Magnetic moments of Rb2Co3HfF12 (R-3m)

The starting structure is that of Cs2Cu3ZrF12 (R-3m), with Cu replaced by Co, Cs replaced by Rb, and Zr replaced by Hf.

VASP relaxed the atoms and the lattice in PBE+U, with PBE PAW potentials (F, Co, Rb_sv, Hf_pv), a 520 eV cutoff, Gaussian smearing of 0.05 eV, U = 3.32 eV on Co d and 4×4×4 k-points along the computed cell's own vectors. r2SCAN was run once at that geometry, with no U, from the same starting spins. The spins are collinear and spin–orbit coupling is left out, so no moment has an orbital part. An atom's moment is the part within a sphere round it, so the atoms' moments needn't add up to the cell's. In a test, such moments on V to Ni lay typically 0.2 to 0.4 μB from measured ordered moments. In a test, a search of spin orders like the one below ended with antiparallel spins for three in four known antiferromagnets, and with parallel ones for seven in eight ferromagnets.

Computing times, on virtual CPUs of a shared Intel Xeon server
Method | k-points | Work | Runs | Total CPU time
PBE+U (VASP) | 4×4×4 | 1 cell of 18 atoms, relaxed | 5 | 8.6 h
r2SCAN (VASP) | 4×4×4 | 1 cell of 18 atoms, fixed geometry | 1 | 8.1 h
A total includes any relaxation, mostly from another method's geometry, and further runs for band edges, spin states, other properties or references, whose cells and meshes can differ.

The PBE+U formation energy is against the pure elements, each relaxed by the same method but with no U on Co. It includes the fitted corrections of Wang et al. (2021) that the Materials Project uses: −0.462 eV for each F and −1.638 eV for each Co. In a test on known compounds, such values lay typically 0.05 eV per atom from measured enthalpies, and over 0.18 in one case of ten. It doesn't show whether the crystal is stable against other compounds.

Property | Method and value
Net spin moment of the 18-atom cell | PBE+U gives 3.00 μB, r2SCAN gives 2.99 μB
Formation energy | PBE+U gives −3.032 eV/atom
Volume | PBE+U gives 17.38 Å³ per atom

In PBE+U the state given has antiparallel spins that don't cancel, and a gap at the computed k-points. Its spins started with sizes of 4 μB on Co. The crystal was first relaxed from a start with parallel spins, and one other pattern of signs was then tried at that geometry. That lay 7 meV per atom of Co below the first state, so it was relaxed in its turn and is the one given. The first had parallel spins, with a net moment of 9.00 μB for this cell. So small a difference leaves the true order open. The relaxation kept the symmetry of the atoms and their starting spins. Any distortions of under 0.02 Å were then averaged out.

The crystal is trigonal (R-3m). Its 18-atom cell in fractional coordinates:
a, b, c = 7.802, 7.802, 7.802 Å; α, β, γ = 57.04°, 57.04°, 57.04°
F 0.4294 0.4294 0.8148
F 0.8148 0.4294 0.4294
F 0.4294 0.8148 0.4294
F 0.5706 0.1852 0.5706
F 0.5706 0.5706 0.1852
F 0.1852 0.5706 0.5706
F 0.5806 0.1814 0.1814
F 0.1814 0.1814 0.5806
F 0.1814 0.5806 0.1814
F 0.8186 0.4194 0.8186
F 0.4194 0.8186 0.8186
F 0.8186 0.8186 0.4194
Co 0 0.5 0.5
Co 0.5 0 0.5
Co 0.5 0.5 0
Rb 0.9054 0.9054 0.9054
Rb 0.0946 0.0946 0.0946
Hf 0.5 0.5 0.5

Spin moments in μB, in the same order of atoms:
PBE+U: −0.02 0.02 0.02 0.02 −0.02 0.02 0.00 0.06 0.00 0.00 0.00 0.06 2.79 2.79 −2.78 0.00 0.00 0.00
r2SCAN: −0.02 0.02 0.02 0.02 −0.02 0.02 0.00 0.08 0.00 0.00 0.00 0.08 2.74 2.74 −2.72 0.00 0.00 0.01